Relaxed structures: SnP

A uniaxial stress strained SnP along [001]. Positive strain is tensile. The atoms and the rest of the lattice relaxed, so that the only stress is the imposed one.

SnP (Fm-3m), -1.5% uniaxial strain along [001], relaxed in PBEsol (VASP):
{"group": "I4/mmm", "cell": {"a": 3.911, "c": 5.434}, "sites": [["P", "2a", 0, 0, 0], ["Sn", "2b", 0, 0, 0.5]]}

SnP (Fm-3m), -3% uniaxial strain along [001], relaxed in PBEsol (VASP):
{"group": "I4/mmm", "cell": {"a": 3.919, "c": 5.351}, "sites": [["P", "2a", 0, 0, 0], ["Sn", "2b", 0, 0, 0.5]]}

SnP (Fm-3m), -4.5% uniaxial strain along [001], relaxed in PBEsol (VASP):
{"group": "I4/mmm", "cell": {"a": 3.929, "c": 5.268}, "sites": [["P", "2a", 0, 0, 0], ["Sn", "2b", 0, 0, 0.5]]}

SnP (Fm-3m), -4.5% uniaxial strain along [001], other dimensions held, relaxed in PBEsol (VASP):
{"group": "I4/mmm", "cell": {"a": 3.901, "c": 5.268}, "sites": [["P", "2a", 0, 0, 0], ["Sn", "2b", 0, 0, 0.5]]}
